Relaxed structures: Li2Pd3TeO8

In Li2Pd3TeO8, every Te atom was replaced by S or Se. Each began in the structure of Li2Pd3TeO8, and the atoms and the lattice relaxed within its symmetry.

Li2Pd3SeO8 (R-3m), held on the lattice of Li2Pd3TeO8, relaxed in PBE:
{"group": "R-3m", "cell": {"a": 6.1, "c": 16.165}, "sites": [["Li", "6c", 0, 0, 0.1442], ["O", "6c", 0, 0, 0.2756], ["O", "18h", 0.0481, 0.5241, 0.2335], ["Pd", "9e", 0, 0.5, 0], ["Se", "3b", 0, 0, 0.5]]}
